Relaxed structures: In3GaP2As2

One point defect at a time was put into In3GaP2As2: P vacancy; As-on-P antisite; Ga interstitial. The perfect cell has 32 atoms. Its lattice was held, and the atoms relaxed.

In3GaP2As2 (Fmm2), relaxed in r2SCAN:
{"group": "Fmm2", "cell": {"a": 8.32, "b": 8.349, "c": 11.776}, "sites": [["As", "8c", 0, 0.2364, 0.6196], ["Ga", "4a", 0, 0, 0.4952], ["In", "4a", 0, 0, 0.9972], ["In", "8b", 0.25, 0.25, 0.2542], ["P", "8d", 0.2369, 0, 0.3801]]}

In3GaP2As2 (Fmm2), relaxed in PBEsol:
{"group": "Fmm2", "cell": {"a": 8.287, "b": 8.317, "c": 11.735}, "sites": [["As", "8c", 0, 0.2366, 0.3804], ["Ga", "4a", 0, 0, 0.5051], ["In", "4a", 0, 0, 0.003], ["In", "8b", 0.25, 0.25, 0.2456], ["P", "8d", 0.2372, 0, 0.62]]}

A neutral P vacancy in In3GaP2As2 (Fmm2), 32-atom cell, relaxed in r2SCAN:
31
Lattice="-8.3493 0 0 -4.1747 -8.3203 -5.8882 -4.1747 -8.3203 5.8882" pbc="T T T"
Ga -8.349 -8.331 -5.875
In -12.524 -8.646 -5.366
P -8.349 -10.249 -4.469
In -10.623 -10.233 -3.247
In -6.075 -10.233 -3.247
In -10.453 -6.214 -3.023
In -6.245 -6.214 -3.023
As -10.363 -12.328 -1.527
As -6.336 -12.328 -1.527
As -10.551 -8.301 -1.421
As -6.148 -8.301 -1.421
As -10.351 -4.133 -1.386
As -6.348 -4.133 -1.386
Ga -8.349 -4.666 -0.171
In -12.524 -12.47 -0.015
Ga -8.349 -12.429 -0.046
In -8.349 -8.412 0.021
Ga -4.175 -8.294 0.045
In -4.175 -4.149 0.135
P -12.524 -14.649 1.388
P -8.349 -14.442 1.36
P -12.524 -10.281 1.392
P -4.175 -6.357 1.444
P -8.349 -10.544 1.464
P -8.349 -6.255 1.525
In -10.473 -10.322 2.919
In -6.226 -10.322 2.919
In -10.497 -6.243 3
In -6.202 -6.243 3
As -10.446 -8.331 4.618
As -6.253 -8.331 4.618

A neutral P vacancy in In3GaP2As2 (Fmm2), 32-atom cell, relaxed in PBEsol:
31
Lattice="-8.3169 0 0 -4.1584 -8.2873 -5.8673 -4.1584 -8.2873 5.8673" pbc="T T T"
Ga -8.317 -8.304 -5.848
In -12.475 -8.61 -5.343
P -8.317 -10.21 -4.437
In -10.608 -10.198 -3.257
In -6.025 -10.198 -3.257
In -10.411 -6.188 -3.01
In -6.223 -6.188 -3.01
As -10.328 -12.269 -1.528
As -6.306 -12.269 -1.528
As -10.512 -8.278 -1.426
As -6.122 -8.278 -1.426
As -10.315 -4.112 -1.38
As -6.319 -4.112 -1.38
Ga -8.317 -12.378 -0.051
Ga -8.317 -4.626 -0.144
In -12.475 -12.427 -0.014
In -8.317 -8.381 0.015
Ga -4.158 -8.26 0.045
In -4.158 -4.128 0.139
P -12.475 -14.592 1.384
P -8.317 -14.386 1.353
P -12.475 -10.245 1.384
P -4.158 -6.329 1.44
P -8.317 -10.501 1.461
P -8.317 -6.246 1.528
In -10.434 -10.278 2.907
In -6.2 -10.278 2.907
In -10.456 -6.218 2.991
In -6.178 -6.218 2.991
As -10.413 -8.297 4.61
As -6.22 -8.297 4.61

A neutral As-on-P antisite in In3GaP2As2 (Fmm2), 32-atom cell, relaxed in r2SCAN:
32
Lattice="-8.3493 0 0 -4.1747 -8.3203 -5.8882 -4.1747 -8.3203 5.8882" pbc="T T T"
Ga -8.349 -8.317 -5.834
P -8.349 -10.289 -4.48
P -8.349 -6.351 -4.478
In -10.397 -10.396 -2.957
In -6.302 -10.396 -2.957
In -10.439 -6.252 -3
In -6.26 -6.252 -3
As -10.316 -12.486 -1.393
As -6.383 -12.486 -1.393
As -10.542 -8.312 -1.391
As -6.156 -8.312 -1.391
As -10.334 -4.17 -1.425
As -6.365 -4.17 -1.425
In -8.349 -16.595 -0.006
In -12.524 -12.479 0.035
Ga -8.349 -4.214 0.01
In -4.175 -4.161 0.035
Ga -8.349 -12.483 0.073
In -8.349 -8.323 0.054
Ga -4.175 -8.319 0.061
P -8.349 -14.45 1.413
P -8.349 -10.513 1.418
P -12.524 -10.29 1.412
P -4.175 -6.347 1.413
P -8.349 -6.136 1.412
As -8.349 -2.189 1.407
In -10.439 -10.4 2.894
In -6.26 -10.4 2.894
In -10.435 -6.23 2.89
In -6.264 -6.23 2.89
As -10.314 -8.312 4.466
As -6.385 -8.312 4.466

A neutral As-on-P antisite in In3GaP2As2 (Fmm2), 32-atom cell, relaxed in PBEsol:
32
Lattice="-8.3169 0 0 -4.1584 -8.2873 -5.8673 -4.1584 -8.2873 5.8673" pbc="T T T"
Ga -8.317 -8.283 -5.81
P -8.317 -10.251 -4.463
P -8.317 -6.322 -4.461
In -10.398 -6.227 -2.992
In -6.235 -6.227 -2.992
In -10.355 -10.355 -2.947
In -6.279 -10.355 -2.947
As -10.276 -12.437 -1.388
As -6.357 -12.437 -1.388
As -10.5 -8.278 -1.386
As -6.134 -8.278 -1.386
As -10.297 -4.154 -1.421
As -6.337 -4.154 -1.421
In -8.317 -16.527 -0.008
In -12.475 -12.429 0.036
Ga -8.317 -4.2 0.01
In -4.158 -4.144 0.037
Ga -8.317 -12.434 0.077
In -8.317 -8.29 0.056
Ga -4.158 -8.286 0.063
P -8.317 -14.397 1.409
P -8.317 -10.468 1.415
P -12.475 -10.252 1.408
P -4.158 -6.318 1.409
P -8.317 -6.114 1.409
As -8.317 -2.179 1.402
In -10.398 -10.358 2.882
In -6.235 -10.358 2.882
In -10.394 -6.204 2.877
In -6.239 -6.204 2.877
As -10.274 -8.279 4.448
As -6.36 -8.279 4.448

A neutral Ga interstitial in In3GaP2As2 (Fmm2), 32-atom cell, relaxed in r2SCAN:
{"group": "Imm2", "cell": {"a": 8.349, "b": 16.641, "c": 11.776}, "sites": [["As", "4c", 0.2318, 0.5, 0.8828], ["As", "4c", 0.2381, 0, 0.8784], ["As", "8e", 0.2367, 0.2504, 0.3817], ["Ga", "2a", 0, 0, 0.2561], ["Ga", "2a", 0, 0, 0.998], ["Ga", "2b", 0, 0.5, 0.0131], ["Ga", "4d", 0, 0.248, 0.5036], ["In", "2a", 0, 0, 0.5118], ["In", "2b", 0, 0.5, 0.5002], ["In", "4d", 0, 0.2526, 0.003], ["In", "8e", 0.2409, 0.371, 0.745], ["In", "8e", 0.2498, 0.3744, 0.2466], ["P", "4d", 0, 0.119, 0.1183], ["P", "4d", 0, 0.1329, 0.6221], ["P", "4d", 0, 0.368, 0.6143], ["P", "4d", 0, 0.3812, 0.123]]}

A neutral Ga interstitial in In3GaP2As2 (Fmm2), 32-atom cell, relaxed in PBEsol:
{"group": "Imm2", "cell": {"a": 8.317, "b": 16.575, "c": 11.735}, "sites": [["As", "4c", 0.2312, 0.5, 0.8827], ["As", "4c", 0.238, 0, 0.8787], ["As", "8e", 0.2368, 0.2503, 0.3815], ["Ga", "2a", 0, 0, 0.2561], ["Ga", "2a", 0, 0, 0.9991], ["Ga", "2b", 0, 0.5, 0.0142], ["Ga", "4d", 0, 0.2479, 0.5037], ["In", "2a", 0, 0, 0.5116], ["In", "2b", 0, 0.5, 0.5002], ["In", "4d", 0, 0.2531, 0.0026], ["In", "8e", 0.2411, 0.3711, 0.7445], ["In", "8e", 0.2497, 0.1255, 0.7466], ["P", "4d", 0, 0.1198, 0.1181], ["P", "4d", 0, 0.1326, 0.6222], ["P", "4d", 0, 0.3681, 0.6141], ["P", "4d", 0, 0.381, 0.1236]]}
